Relaxed structures from a DFT study of Ba on Hf's site in HfO2 (Pca21)

They can include metastable forms and reference structures, such as a clean host or a free molecule. Learned potentials proposed many of the starting structures, and made any amorphous part.

A periodic cell (BaHf63O128, charge -1, atomic moments summing to 0.9 μB), relaxed in r2SCAN:
192
Lattice="0 10.0601 10.1175 0 10.0601 -10.1175 -10.4923 10.0601 0" pbc="T T T"
O -6.463 15.272 -8.856
O -3.881 14.936 -8.807
O -1.41 10.078 -8.71
O -9.029 19.858 -8.745
O -1.88 12.873 -8.352
O -7.136 17.916 -8.303
Hf -0.172 8.874 -7.569
Hf -2.812 11.191 -7.584
Hf -5.426 13.918 -7.581
Hf -8.04 16.26 -7.594
O -1.406 10.274 -6.266
O -4.046 14.904 -6.308
O -6.658 15.271 -6.33
O -9.282 19.904 -6.265
O -0.718 7.888 -5.768
O -3.326 12.23 -5.77
O -5.94 12.903 -5.804
O -8.568 17.259 -5.775
O -3.338 17.271 -5.77
O -5.959 17.945 -5.766
O -0.711 12.966 -5.677
O -8.492 22.223 -5.582
Hf -5.065 11.233 -5.052
Hf -7.67 13.901 -5.073
Hf -10.309 16.28 -5.09
Hf -2.448 8.892 -5.046
Hf -2.466 13.909 -5.022
Hf -5.08 16.272 -5.046
Hf -7.708 18.952 -5.042
Hf -10.313 21.305 -5.046
O -1.219 5.249 -3.822
O -3.829 9.872 -3.796
O -6.443 10.23 -3.805
O -1.202 10.247 -3.77
O -9.059 14.914 -3.838
O -3.84 14.907 -3.783
O -6.457 15.286 -3.798
O -1.208 15.268 -3.778
O -9.088 19.92 -3.763
O -3.841 19.913 -3.803
O -6.459 20.321 -3.786
O -9.075 24.964 -3.775
O -7.109 12.899 -3.321
O -9.793 17.261 -3.265
O -1.901 17.9 -3.303
O -1.926 7.897 -3.236
O -4.527 12.227 -3.246
O -1.938 12.926 -3.205
O -4.548 17.263 -3.238
O -7.176 17.966 -3.234
O -9.811 22.279 -3.191
O -7.166 23.003 -3.191
Hf -0.115 3.919 -2.678
Hf -2.839 6.239 -2.551
Hf -5.419 8.902 -2.522
Hf -0.165 8.885 -2.517
Hf -8.011 11.217 -2.547
Hf -2.784 11.224 -2.513
Hf -5.405 13.913 -2.529
Hf -0.176 13.915 -2.509
Hf -8.039 16.274 -2.531
Hf -2.791 16.255 -2.529
Hf -5.434 18.946 -2.518
Hf -8.054 21.298 -2.525
O -1.613 20.087 -1.389
O -4.018 9.858 -1.266
O -1.407 10.24 -1.256
O -6.594 10.292 -1.268
O -4.02 14.893 -1.266
O -9.277 14.976 -1.332
O -6.639 15.299 -1.277
O -1.417 15.275 -1.257
O -9.294 19.933 -1.257
O -4.126 19.968 -1.267
O -6.697 20.306 -1.26
O -9.287 24.949 -1.255
O -1.439 5.344 -1.241
O -8.379 12.376 -0.911
O -0.766 3.433 -0.788
O -3.345 7.207 -0.724
O -5.963 7.899 -0.735
O -0.704 7.883 -0.701
O -3.299 12.205 -0.699
O -0.7 12.917 -0.7
O -5.852 12.975 -0.688
O -3.35 17.244 -0.739
O -8.583 17.275 -0.717
O -5.958 17.945 -0.703
O -0.69 17.924 -0.698
O -8.566 22.285 -0.696
O -3.245 22.279 -0.706
O -5.925 22.985 -0.707
O -8.548 27.268 -0.656
Hf -5.111 6.239 0.015
Hf -7.72 8.918 -0.002
Hf -2.451 8.891 0.005
Hf -5.067 11.239 0.007
Ba -10.486 11.422 -0.011
Hf -7.656 13.942 -0.009
Hf -2.448 13.906 0.008
Hf -10.321 16.245 0.014
Hf -5.072 16.252 0
Hf -7.709 18.946 0.001
Hf -2.498 18.893 0.039
Hf -10.322 21.292 0.004
Hf -5.097 21.285 0.011
Hf -7.698 23.975 0.004
Hf -10.321 26.312 0.027
Hf -2.582 3.916 0.062
O -1.271 5.255 1.292
O -3.829 9.872 1.26
O -6.444 10.239 1.262
O -1.209 10.245 1.26
O -9.102 14.875 1.251
O -3.841 14.883 1.264
O -1.202 15.226 1.264
O -6.455 15.297 1.278
O -9.088 19.921 1.257
O -3.917 19.902 1.259
O -6.48 20.316 1.265
O -9.071 24.935 1.269
O -4.536 7.221 1.804
O -1.928 7.905 1.824
O -4.539 12.221 1.838
O -7.154 12.901 1.792
O -1.921 12.901 1.829
O -9.79 17.245 1.819
O -4.545 17.252 1.811
O -1.896 17.818 1.797
O -7.18 17.945 1.823
O -9.79 22.276 1.819
O -4.514 22.313 1.79
O -7.157 22.97 1.81
O -9.795 27.287 1.848
O -9.732 12.272 2.263
Hf -5.43 8.888 2.532
Hf -0.171 8.881 2.521
Hf -2.798 11.221 2.533
Hf -5.434 13.9 2.532
Hf -0.168 13.901 2.538
Hf -8.051 16.25 2.539
Hf -2.804 16.224 2.544
Hf -5.438 18.932 2.525
Hf -8.046 21.285 2.526
Hf -0.206 3.886 2.608
Hf -2.802 6.229 2.557
Hf -8.044 11.224 2.59
O -1.436 5.228 3.828
O -4.035 9.866 3.79
O -6.645 10.233 3.811
O -1.404 10.243 3.783
O -9.281 14.906 3.818
O -4.051 14.878 3.806
O -6.665 15.27 3.797
O -1.418 15.262 3.791
O -9.281 19.926 3.764
O -4.037 19.921 3.792
O -6.66 20.303 3.792
O -9.286 24.959 3.783
O -0.699 7.88 4.325
O -5.947 12.913 4.346
O -8.577 17.259 4.345
O -5.951 17.936 4.337
O -8.574 22.292 4.326
O -3.321 12.213 4.357
O -0.699 12.924 4.362
O -3.328 17.251 4.357
Hf -10.318 21.272 5.045
Hf -2.436 8.881 5.063
Hf -5.079 11.222 5.056
Hf -7.693 13.914 5.099
Hf -2.459 13.899 5.063
Hf -10.323 16.27 5.092
Hf -5.082 16.255 5.051
Hf -7.7 18.94 5.058
O -1.204 10.25 6.303
O -3.835 14.899 6.333
O -6.448 15.281 6.329
O -9.085 19.953 6.257
O -4.553 12.236 6.866
O -1.901 12.915 6.867
O -9.783 17.255 6.885
O -4.553 17.266 6.867
O -7.166 17.946 6.87
O -9.791 22.299 6.868
Hf -0.173 8.879 7.615
Hf -2.825 11.216 7.561
Hf -5.424 13.918 7.597
Hf -8.045 16.274 7.621
O -9.115 19.773 8.735
O -4.058 14.915 8.875
O -6.659 15.276 8.856

A periodic cell (BaHf31O64), relaxed in HSE06:
96
Lattice="10.4923 0 0 5.2462 -10.0601 0 5.2462 0 -10.1175" pbc="T T T"
Hf 15.911 -8.952 -10.116
Hf 18.39 -6.159 -10.054
Hf 13.321 -6.051 -10.068
Hf 10.643 -3.875 -10.104
Hf 15.905 -3.818 -10.098
Hf 13.256 -1.204 -10.109
O 14.513 -9.87 -8.871
O 11.828 -0.222 -8.875
O 19.598 -9.999 -8.767
O 11.862 -5.238 -8.841
O 17.092 -5.204 -8.806
O 9.211 -4.814 -8.841
O 14.525 -4.838 -8.842
O 6.707 -0.255 -8.772
O 8.609 -7.238 -8.352
O 16.465 -7.88 -8.33
O 13.831 -7.183 -8.279
O 5.949 -2.863 -8.29
O 11.187 -2.888 -8.299
O 13.827 -2.255 -8.308
O 8.585 -2.171 -8.292
O 11.255 -7.86 -7.881
Hf 18.185 -8.929 -7.607
Hf 15.56 -6.22 -7.555
Hf 12.932 -3.862 -7.553
Hf 7.695 -3.832 -7.575
Hf 5.08 -1.153 -7.601
Hf 10.305 -1.186 -7.606
Hf 12.952 -8.898 -7.546
Hf 10.291 -6.179 -7.528
O 11.729 -0.205 -6.363
O 14.376 -9.873 -6.328
O 9.108 -9.841 -6.301
O 6.463 -5.217 -6.319
O 11.705 -5.23 -6.287
O 14.329 -4.851 -6.325
O 9.076 -4.826 -6.306
O 6.478 -0.215 -6.291
O 7.165 -7.903 -5.775
O 7.166 -2.861 -5.763
O 12.406 -2.875 -5.757
O 4.536 -2.164 -5.791
O 9.793 -2.169 -5.781
O 9.794 -7.154 -5.707
O 15.066 -7.174 -5.723
O 12.505 -7.976 -5.592
Hf 10.678 -8.879 -5.078
Hf 15.915 -8.911 -5.072
Hf 8.036 -6.216 -5.062
Hf 5.415 -3.838 -5.091
Hf 8.047 -1.166 -5.058
Hf 13.296 -1.175 -5.088
Hf 13.279 -6.212 -5.034
Hf 10.644 -3.85 -5.049
O 11.891 -0.183 -3.875
O 9.288 -9.894 -3.811
O 14.527 -9.859 -3.822
O 6.652 -5.21 -3.821
O 11.882 -5.23 -3.773
O 9.26 -4.839 -3.794
O 14.498 -4.803 -3.824
O 6.64 -0.219 -3.787
O 8.582 -7.208 -3.281
O 5.942 -2.888 -3.25
O 3.313 -2.166 -3.258
O 8.586 -2.19 -3.283
O 5.961 -7.913 -3.153
O 11.166 -7.909 -3.209
O 13.845 -7.18 -3.211
O 11.182 -2.876 -3.231
Hf 5.116 -6.138 -2.669
Hf 7.772 -8.972 -2.608
Hf 12.921 -8.902 -2.572
Hf 10.304 -6.195 -2.573
Hf 7.7 -3.848 -2.542
Hf 12.907 -3.825 -2.54
Hf 5.085 -1.194 -2.528
Hf 10.317 -1.157 -2.518
O 14.17 -10.041 -1.392
O 1.397 -0.339 -1.402
O 9.143 -9.88 -1.285
O 6.502 -5.224 -1.294
O 3.838 -4.784 -1.263
O 9.116 -4.805 -1.269
O 6.428 -0.205 -1.266
O 11.671 -5.251 -1.243
O 7.599 -7.839 -0.79
O 4.495 -6.646 -0.751
O 12.452 -7.914 -0.701
O 9.747 -7.21 -0.713
O 1.943 -2.929 -0.681
O 7.156 -2.899 -0.72
O 4.538 -2.189 -0.718
O 9.811 -2.153 -0.702
Ba 5.328 -8.703 -0.043
Hf 2.775 -1.156 -0.01

A periodic cell (BaHf31O64, charge -2), relaxed in HSE06:
96
Lattice="10.4923 0 0 5.2462 -10.0601 0 5.2462 0 -10.1175" pbc="T T T"
Ba 10.546 -8.786 -10.096
Hf 15.909 -3.847 -10.098
Hf 13.237 -1.213 -10.089
O 14.517 -9.866 -8.851
O 11.868 -5.268 -8.872
O 14.523 -4.863 -8.855
O 9.238 -4.831 -8.866
O 11.824 -0.222 -8.867
O 17.124 -5.229 -8.837
O 19.571 -10.054 -8.697
O 6.731 -0.312 -8.708
O 8.628 -7.249 -8.364
O 16.46 -7.904 -8.286
O 13.832 -7.231 -8.328
O 5.935 -2.898 -8.266
O 11.2 -2.892 -8.304
O 13.837 -2.304 -8.319
O 8.6 -2.204 -8.294
O 11.263 -7.879 -7.853
Hf 18.182 -8.923 -7.598
Hf 15.563 -6.216 -7.598
Hf 7.692 -3.859 -7.595
Hf 12.93 -3.906 -7.589
Hf 5.077 -1.192 -7.561
Hf 10.309 -1.192 -7.612
Hf 12.957 -8.918 -7.528
Hf 10.297 -6.196 -7.548
O 11.725 -0.208 -6.353
O 14.363 -9.898 -6.314
O 9.1 -9.843 -6.263
O 6.461 -5.232 -6.328
O 11.709 -5.241 -6.301
O 14.337 -4.853 -6.339
O 9.079 -4.836 -6.323
O 6.462 -0.226 -6.253
O 7.18 -7.896 -5.779
O 15.046 -7.196 -5.786
O 7.17 -2.865 -5.778
O 12.42 -2.876 -5.762
O 4.535 -2.172 -5.766
O 9.797 -2.179 -5.78
O 9.799 -7.156 -5.711
O 12.506 -7.98 -5.588
Hf 10.673 -8.877 -5.055
Hf 15.921 -8.895 -5.068
Hf 5.425 -3.854 -5.079
Hf 10.661 -3.852 -5.051
Hf 13.286 -1.166 -5.051
Hf 8.045 -6.212 -5.048
Hf 13.291 -6.213 -5.043
Hf 8.048 -1.177 -5.042
O 11.887 -0.166 -3.858
O 9.292 -9.874 -3.78
O 14.535 -9.856 -3.809
O 6.668 -5.186 -3.823
O 11.894 -5.22 -3.789
O 9.277 -4.83 -3.799
O 14.506 -4.812 -3.834
O 6.656 -0.208 -3.764
O 5.945 -7.868 -3.264
O 8.604 -7.194 -3.282
O 13.817 -7.179 -3.252
O 5.936 -2.852 -3.261
O 8.583 -2.194 -3.287
O 11.173 -7.903 -3.204
O 11.174 -2.852 -3.25
O 3.311 -2.139 -3.234
Hf 5.074 -6.146 -2.584
Hf 7.714 -8.896 -2.543
Hf 12.928 -8.887 -2.54
Hf 10.325 -6.195 -2.535
Hf 7.694 -3.85 -2.543
Hf 12.924 -3.816 -2.532
Hf 5.081 -1.157 -2.506
Hf 10.317 -1.161 -2.505
O 1.386 -0.356 -1.389
O 8.899 -0.018 -1.382
O 9.12 -9.809 -1.256
O 6.472 -5.17 -1.302
O 11.726 -5.206 -1.277
O 9.099 -4.81 -1.283
O 3.842 -4.604 -1.304
O 6.407 -0.161 -1.253
O 7.368 -7.767 -0.889
O 4.453 -6.823 -0.847
O 12.477 -7.915 -0.692
O 9.899 -7.117 -0.684
O 1.917 -2.887 -0.658
O 7.14 -2.863 -0.745
O 9.801 -2.177 -0.693
O 4.562 -2.105 -0.674
Hf 10.653 -8.874 0
Hf 8.074 -6.178 -0.021
Hf 13.267 -6.137 -0.037
Hf 5.386 -3.862 -0.022
Hf 2.782 -1.144 -0.004

A periodic cell (BaHf31O64, charge -1, net moment 1 μB), relaxed in HSE06:
96
Lattice="10.4923 0 0 5.2462 -10.0601 0 5.2462 0 -10.1175" pbc="T T T"
Hf 18.4 -6.156 -10.066
Hf 10.655 -3.88 -10.116
Hf 15.888 -3.837 -10.093
Hf 13.24 -1.207 -10.099
O 14.512 -9.868 -8.866
O 11.876 -5.264 -8.873
O 11.822 -0.224 -8.87
O 17.101 -5.214 -8.81
O 14.526 -4.862 -8.841
O 9.213 -4.812 -8.844
O 6.691 -0.264 -8.763
O 19.577 -10.031 -8.727
O 8.619 -7.244 -8.351
O 16.471 -7.888 -8.305
O 13.837 -7.228 -8.316
O 5.944 -2.876 -8.281
O 11.195 -2.897 -8.307
O 13.835 -2.29 -8.326
O 8.584 -2.174 -8.289
O 11.255 -7.868 -7.88
Hf 18.179 -8.932 -7.598
Hf 15.553 -6.219 -7.571
Hf 12.938 -3.898 -7.581
Hf 7.696 -3.838 -7.58
Hf 5.072 -1.173 -7.584
Hf 10.308 -1.19 -7.614
Hf 12.943 -8.915 -7.545
Hf 10.3 -6.182 -7.543
O 11.729 -0.212 -6.357
O 14.37 -9.886 -6.328
O 9.102 -9.843 -6.276
O 6.462 -5.221 -6.326
O 11.711 -5.241 -6.295
O 14.328 -4.857 -6.323
O 9.083 -4.829 -6.312
O 6.469 -0.222 -6.28
O 7.174 -7.897 -5.78
O 7.171 -2.86 -5.772
O 12.418 -2.877 -5.763
O 4.534 -2.167 -5.784
O 9.8 -2.176 -5.784
O 9.805 -7.158 -5.714
O 15.055 -7.186 -5.748
O 12.508 -7.981 -5.587
Hf 10.672 -8.886 -5.062
Hf 15.923 -8.91 -5.077
Hf 8.057 -6.219 -5.059
Hf 10.66 -3.853 -5.05
Hf 5.423 -3.836 -5.092
Hf 8.052 -1.17 -5.054
Hf 13.289 -1.17 -5.059
Hf 13.287 -6.221 -5.025
O 11.886 -0.174 -3.858
O 9.292 -9.885 -3.785
O 14.528 -9.852 -3.82
O 6.668 -5.2 -3.834
O 11.899 -5.225 -3.775
O 9.276 -4.833 -3.794
O 14.52 -4.808 -3.821
O 6.648 -0.22 -3.781
O 8.598 -7.201 -3.281
O 5.944 -2.866 -3.266
O 8.593 -2.191 -3.294
O 5.943 -7.89 -3.239
O 11.18 -7.906 -3.205
O 13.849 -7.173 -3.2
O 11.19 -2.87 -3.237
O 3.312 -2.163 -3.246
Hf 5.141 -6.135 -2.665
Hf 12.926 -8.9 -2.565
Hf 7.726 -8.911 -2.539
Hf 10.319 -6.203 -2.535
Hf 7.706 -3.846 -2.544
Hf 12.91 -3.824 -2.527
Hf 5.079 -1.178 -2.515
Hf 10.318 -1.159 -2.515
O 1.367 -0.346 -1.381
O 8.909 -0.014 -1.395
O 9.118 -9.843 -1.258
O 6.483 -5.165 -1.327
O 11.704 -5.216 -1.255
O 3.841 -4.773 -1.258
O 9.099 -4.816 -1.274
O 6.406 -0.167 -1.263
O 7.368 -7.776 -0.877
O 12.533 -7.93 -0.686
O 9.908 -7.136 -0.686
O 4.525 -6.622 -0.741
O 1.937 -2.919 -0.67
O 7.144 -2.866 -0.74
O 4.533 -2.178 -0.714
O 9.803 -2.174 -0.705
Hf 10.65 -8.893 0
Ba 5.253 -8.71 -0.021
Hf 8.086 -6.185 -0.012
Hf 2.767 -1.148 -0.009

A periodic cell (BaHf31O64), relaxed in DD-RSH-CAM:
96
Lattice="10.4923 0 0 5.2462 -10.0601 0 5.2462 0 -10.1175" pbc="T T T"
Hf 15.903 -8.932 -10.111
Hf 13.336 -6.049 -10.058
Hf 10.642 -3.873 -10.102
Hf 15.909 -3.81 -10.09
Hf 13.248 -1.206 -10.098
Hf 18.39 -6.158 -10.046
O 14.518 -9.874 -8.87
O 11.832 -0.208 -8.873
O 19.598 -10.01 -8.757
O 11.875 -5.223 -8.84
O 17.104 -5.192 -8.802
O 9.222 -4.823 -8.838
O 14.536 -4.847 -8.841
O 6.714 -0.248 -8.765
O 8.619 -7.246 -8.361
O 16.476 -7.866 -8.338
O 13.845 -7.192 -8.293
O 5.959 -2.853 -8.296
O 11.197 -2.874 -8.314
O 13.834 -2.27 -8.32
O 8.594 -2.181 -8.306
O 11.271 -7.842 -7.899
Hf 18.185 -8.927 -7.602
Hf 7.7 -3.827 -7.567
Hf 5.08 -1.158 -7.594
Hf 10.305 -1.187 -7.604
Hf 12.95 -8.893 -7.539
Hf 10.292 -6.18 -7.52
Hf 15.563 -6.222 -7.546
Hf 12.93 -3.858 -7.546
O 11.719 -0.195 -6.364
O 9.099 -9.852 -6.293
O 14.366 -9.883 -6.325
O 6.455 -5.206 -6.314
O 11.694 -5.22 -6.281
O 14.319 -4.861 -6.323
O 9.066 -4.836 -6.3
O 6.467 -0.204 -6.286
O 7.156 -7.895 -5.783
O 12.394 -2.866 -5.768
O 7.155 -2.849 -5.774
O 4.527 -2.176 -5.805
O 9.783 -2.182 -5.793
O 9.785 -7.168 -5.722
O 15.057 -7.186 -5.736
O 12.495 -7.966 -5.602
Hf 10.677 -8.878 -5.069
Hf 15.913 -8.91 -5.068
Hf 8.04 -6.224 -5.053
Hf 5.415 -3.835 -5.085
Hf 8.046 -1.169 -5.052
Hf 13.295 -1.183 -5.083
Hf 13.279 -6.215 -5.025
Hf 10.641 -3.848 -5.036
O 11.9 -0.176 -3.881
O 9.293 -9.905 -3.805
O 14.537 -9.873 -3.818
O 6.659 -5.204 -3.818
O 11.893 -5.222 -3.765
O 9.269 -4.854 -3.786
O 14.511 -4.814 -3.822
O 6.648 -0.211 -3.783
O 8.593 -7.226 -3.29
O 5.951 -2.878 -3.261
O 3.322 -2.176 -3.267
O 8.595 -2.205 -3.296
O 5.971 -7.907 -3.166
O 11.176 -7.9 -3.217
O 13.858 -7.192 -3.221
O 11.192 -2.866 -3.238
Hf 5.124 -6.14 -2.668
Hf 7.77 -8.982 -2.615
Hf 12.921 -8.9 -2.563
Hf 10.306 -6.203 -2.554
Hf 7.701 -3.845 -2.535
Hf 12.911 -3.823 -2.529
Hf 5.088 -1.197 -2.517
Hf 10.313 -1.166 -2.508
O 14.157 -10.054 -1.391
O 1.389 -0.334 -1.405
O 9.129 -9.881 -1.283
O 6.498 -5.219 -1.291
O 3.836 -4.796 -1.261
O 9.111 -4.806 -1.262
O 6.413 -0.186 -1.263
O 11.671 -5.236 -1.236
O 7.571 -7.835 -0.8
O 4.492 -6.657 -0.756
O 12.452 -7.901 -0.712
O 9.739 -7.211 -0.72
O 1.934 -2.915 -0.689
O 7.144 -2.884 -0.736
O 4.529 -2.195 -0.728
O 9.799 -2.163 -0.709
Ba 5.313 -8.714 -0.032
Hf 2.773 -1.155 -0.005

A periodic cell (BaHf31O64, charge -2), relaxed in DD-RSH-CAM:
96
Lattice="10.4923 0 0 5.2462 -10.0601 0 5.2462 0 -10.1175" pbc="T T T"
Hf 15.896 -8.874 -10.111
Ba 10.543 -8.781 -10.091
Hf 15.907 -3.845 -10.089
Hf 13.235 -1.216 -10.081
Hf 8.025 -1.146 -10.115
O 11.878 -5.254 -8.871
O 14.533 -4.875 -8.853
O 9.246 -4.841 -8.863
O 11.83 -0.213 -8.865
O 14.524 -9.878 -8.848
O 17.132 -5.217 -8.833
O 6.74 -0.305 -8.701
O 14.326 -0.005 -8.69
O 8.635 -7.256 -8.369
O 16.469 -7.896 -8.296
O 13.844 -7.24 -8.339
O 5.944 -2.889 -8.275
O 11.209 -2.881 -8.315
O 13.847 -2.315 -8.331
O 8.609 -2.212 -8.305
O 11.277 -7.866 -7.864
Hf 18.183 -8.923 -7.593
Hf 15.567 -6.219 -7.591
Hf 7.695 -3.856 -7.587
Hf 12.932 -3.902 -7.582
Hf 5.079 -1.195 -7.553
Hf 10.311 -1.195 -7.606
Hf 12.959 -8.914 -7.521
Hf 10.299 -6.197 -7.541
O 11.717 -0.196 -6.352
O 9.093 -9.853 -6.258
O 14.354 -9.908 -6.31
O 6.452 -5.219 -6.325
O 11.7 -5.228 -6.299
O 14.328 -4.864 -6.337
O 9.07 -4.846 -6.32
O 6.454 -0.214 -6.249
O 7.171 -7.887 -5.789
O 15.036 -7.206 -5.796
O 7.16 -2.856 -5.787
O 12.411 -2.866 -5.772
O 4.525 -2.181 -5.775
O 9.787 -2.188 -5.79
O 9.791 -7.165 -5.721
O 12.495 -7.971 -5.596
Hf 15.919 -8.893 -5.061
Hf 5.423 -3.851 -5.072
Hf 10.67 -8.875 -5.047
Hf 8.044 -6.215 -5.042
Hf 13.289 -6.216 -5.036
Hf 10.659 -3.848 -5.043
Hf 8.044 -1.179 -5.036
Hf 13.284 -1.169 -5.044
O 11.897 -0.154 -3.859
O 9.299 -9.884 -3.776
O 14.543 -9.869 -3.806
O 6.676 -5.175 -3.821
O 11.902 -5.209 -3.785
O 9.285 -4.84 -3.796
O 14.517 -4.824 -3.831
O 6.663 -0.197 -3.761
O 5.955 -7.859 -3.276
O 8.615 -7.203 -3.291
O 13.827 -7.19 -3.264
O 5.945 -2.843 -3.27
O 11.184 -2.843 -3.258
O 8.591 -2.203 -3.295
O 11.183 -7.894 -3.212
O 3.32 -2.148 -3.243
Hf 5.077 -6.15 -2.578
Hf 7.718 -8.893 -2.537
Hf 12.929 -8.886 -2.532
Hf 10.328 -6.197 -2.528
Hf 7.695 -3.848 -2.536
Hf 12.927 -3.813 -2.522
Hf 5.083 -1.158 -2.5
Hf 10.319 -1.166 -2.498
O 1.383 -0.349 -1.389
O 8.893 -0.027 -1.379
O 9.113 -9.819 -1.252
O 6.461 -5.158 -1.3
O 11.719 -5.198 -1.271
O 9.092 -4.821 -1.28
O 3.834 -4.615 -1.297
O 6.399 -0.151 -1.253
O 7.359 -7.754 -0.901
O 4.437 -6.835 -0.859
O 7.129 -2.853 -0.755
O 12.466 -7.907 -0.701
O 9.891 -7.127 -0.694
O 1.908 -2.88 -0.667
O 9.791 -2.188 -0.703
O 4.552 -2.112 -0.686
Hf 8.075 -6.18 -0.014
Hf 13.265 -6.141 -0.029
Hf 5.381 -3.858 -0.017

A periodic cell (BaHf31O64, charge -1, net moment 1 μB), relaxed in DD-RSH-CAM:
96
Lattice="10.4923 0 0 5.2462 -10.0601 0 5.2462 0 -10.1175" pbc="T T T"
Hf 15.892 -8.893 -10.11
Hf 18.395 -6.155 -10.057
Hf 10.646 -3.878 -10.114
Hf 15.884 -3.834 -10.084
Hf 13.235 -1.211 -10.092
O 14.519 -9.88 -8.862
O 11.883 -5.25 -8.874
O 11.827 -0.213 -8.868
O 17.107 -5.202 -8.807
O 14.533 -4.874 -8.84
O 9.219 -4.824 -8.841
O 6.702 -0.261 -8.753
O 19.577 -10.043 -8.718
O 8.626 -7.251 -8.359
O 16.481 -7.878 -8.317
O 13.85 -7.238 -8.326
O 5.953 -2.868 -8.289
O 11.203 -2.886 -8.32
O 13.845 -2.302 -8.338
O 8.594 -2.184 -8.299
O 11.27 -7.856 -7.89
Hf 18.181 -8.93 -7.592
Hf 15.556 -6.222 -7.564
Hf 12.938 -3.894 -7.576
Hf 7.7 -3.835 -7.572
Hf 5.074 -1.178 -7.574
Hf 10.31 -1.192 -7.608
Hf 12.946 -8.911 -7.537
Hf 10.302 -6.184 -7.538
O 11.721 -0.199 -6.356
O 9.094 -9.853 -6.27
O 14.362 -9.897 -6.324
O 6.453 -5.209 -6.323
O 11.701 -5.228 -6.293
O 14.318 -4.869 -6.324
O 9.075 -4.84 -6.308
O 6.461 -0.21 -6.275
O 7.164 -7.888 -5.791
O 15.045 -7.196 -5.759
O 12.407 -2.867 -5.774
O 7.161 -2.85 -5.782
O 4.523 -2.176 -5.793
O 9.789 -2.186 -5.793
O 9.795 -7.168 -5.726
O 12.497 -7.973 -5.594
Hf 10.668 -8.884 -5.054
Hf 15.92 -8.909 -5.07
Hf 8.056 -6.223 -5.053
Hf 5.421 -3.831 -5.088
Hf 13.286 -1.173 -5.051
Hf 13.285 -6.224 -5.019
Hf 10.658 -3.848 -5.041
Hf 8.049 -1.172 -5.047
O 11.896 -0.161 -3.858
O 9.299 -9.896 -3.779
O 14.536 -9.864 -3.816
O 6.675 -5.19 -3.832
O 11.908 -5.214 -3.77
O 9.284 -4.844 -3.79
O 14.532 -4.82 -3.824
O 6.656 -0.208 -3.777
O 5.955 -7.879 -3.254
O 8.611 -7.209 -3.291
O 5.954 -2.857 -3.277
O 3.322 -2.173 -3.254
O 8.601 -2.2 -3.303
O 11.192 -7.896 -3.214
O 13.862 -7.183 -3.211
O 11.201 -2.862 -3.244
Hf 5.149 -6.133 -2.668
Hf 12.928 -8.898 -2.557
Hf 7.73 -8.907 -2.533
Hf 10.324 -6.204 -2.528
Hf 7.707 -3.843 -2.535
Hf 12.917 -3.824 -2.514
Hf 5.081 -1.179 -2.508
Hf 10.319 -1.165 -2.508
O 1.366 -0.341 -1.382
O 8.904 -0.021 -1.391
O 9.111 -9.851 -1.254
O 6.471 -5.154 -1.328
O 3.834 -4.792 -1.256
O 9.09 -4.828 -1.271
O 6.398 -0.154 -1.262
O 11.696 -5.207 -1.247
O 7.358 -7.763 -0.889
O 7.131 -2.856 -0.751
O 12.525 -7.92 -0.696
O 9.899 -7.145 -0.696
O 4.517 -6.634 -0.748
O 1.925 -2.911 -0.676
O 4.524 -2.183 -0.724
O 9.792 -2.183 -0.714
Ba 5.258 -8.714 -0.012
Hf 8.085 -6.188 -0.005
Hf 2.765 -1.151 -0.002
